Relaxed structures: NbTaSi2

The amount of As in NbTaSi2 was varied, by putting it in place of one Si atom (next to 2 Nb, 6 Si and 4 Ta) in cells of 32, 16 and 8 atoms. In each cell the atoms and the lattice relaxed.

NbTaSi2 (Pmm2), relaxed in LAK (VASP):
{"group": "Pmm2", "cell": {"a": 3.368, "b": 3.925, "c": 4.959}, "sites": [["Nb", "1a", 0, 0, 0.012], ["Si", "1b", 0, 0.5, 0.3912], ["Si", "1d", 0.5, 0.5, 0.8827], ["Ta", "1c", 0.5, 0, 0.511]]}

NbTaSi2 (Pmm2), relaxed in vdW-DF (SIESTA):
{"group": "Pmm2", "cell": {"a": 3.358, "b": 3.976, "c": 5.005}, "sites": [["Nb", "1a", 0, 0, 0.0148], ["Si", "1b", 0, 0.5, 0.3854], ["Si", "1d", 0.5, 0.5, 0.8825], ["Ta", "1c", 0.5, 0, 0.5143]]}

As substituting for Si (next to 2 Nb, 6 Si and 4 Ta) in NbTaSi2 (Pmm2), 6.25% As, relaxed in PBEsol (VASP):
{"group": "Fmm2", "cell": {"a": 12.915, "b": 15.77, "c": 9.871}, "sites": [["As", "4a", 0, 0, 0.3154], ["Nb", "8c", 0, 0.1176, 0.1291], ["Nb", "8c", 0, 0.1185, 0.635], ["Nb", "16e", 0.2487, 0.1337, 0.1362], ["Si", "4a", 0, 0, 0.8281], ["Si", "8b", 0.25, 0.25, 0.3326], ["Si", "8c", 0, 0.2475, 0.3028], ["Si", "8d", 0.1378, 0, 0.5752], ["Si", "8d", 0.1386, 0, 0.0573], ["Si", "8d", 0.2492, 0, 0.8039], ["Si", "16e", 0.1146, 0.2493, 0.5629], ["Ta", "16e", 0.1248, 0.1223, 0.3864], ["Ta", "16e", 0.1249, 0.1259, 0.8826]]}

As substituting for Si (next to 2 Nb, 6 Si and 4 Ta) in NbTaSi2 (Pmm2), 12.5% As, relaxed in PBEsol (VASP):
16
Lattice="0 0 6.4632 5.0299 3.8945 -3.2316 -5.0299 3.8945 3.2316" pbc="T T T"
Ta 2.627 3.863 -1.612
Nb 0.079 0.163 0
As 1.955 1.947 0
Nb 0.079 3.732 0
Si 1.764 5.842 0
Si -0.543 5.842 1.451
Ta -2.403 3.926 1.619
Ta 2.627 3.863 1.612
Si -0.677 1.947 1.788
Si 1.796 1.947 3.232
Nb 0.123 4.009 3.232
Si 2.049 5.842 3.232
Nb 0.123 7.674 3.232
Si -0.677 1.947 4.675
Ta -2.403 3.926 4.844
Si -0.543 5.842 5.012

As substituting for Si (next to 2 Nb, 6 Si and 4 Ta) in NbTaSi2 (Pmm2), 25% As, relaxed in PBEsol (VASP):
8
Lattice="0 3.8042 3.2606 0 -3.8042 3.2606 5.1923 0 -3.2606" pbc="T T T"
Ta 2.73 0 -1.63
Nb 0.121 -0.03 0
Si 4.544 -1.902 1.605
Ta 2.73 0 1.63
Si 4.544 1.902 1.656
As 1.909 -1.902 3.261
Nb 0.121 0.03 3.261
Si 1.961 1.902 3.261

As substituting for Si (next to 2 Nb, 6 Si and 4 Ta) in NbTaSi2 (Pmm2), 25% As, relaxed in LAK (VASP):
8
Lattice="0 3.7897 3.3942 0 -3.7897 3.3942 5.2566 0 -3.3942" pbc="T T T"
Ta 2.745 0 -1.697
Nb 0.099 -0.039 0
Si 4.61 -1.895 1.665
Ta 2.745 0 1.697
Si 4.61 1.895 1.729
As 1.95 -1.895 3.394
Nb 0.099 0.039 3.394
Si 2.035 1.895 3.394

As substituting for Si (next to 2 Nb, 6 Si and 4 Ta) in NbTaSi2 (Pmm2), 25% As, relaxed in vdW-DF (SIESTA):
8
Lattice="0 3.7995 3.4107 0 -3.7995 3.4107 5.35 0 -3.4107" pbc="T T T"
Ta 2.806 0 -1.705
Nb 0.104 -0.027 0
Si 4.692 -1.9 1.687
Ta 2.806 0 1.705
Si 4.692 1.9 1.724
As 1.984 -1.9 3.411
Nb 0.104 0.027 3.411
Si 2.04 1.9 3.411
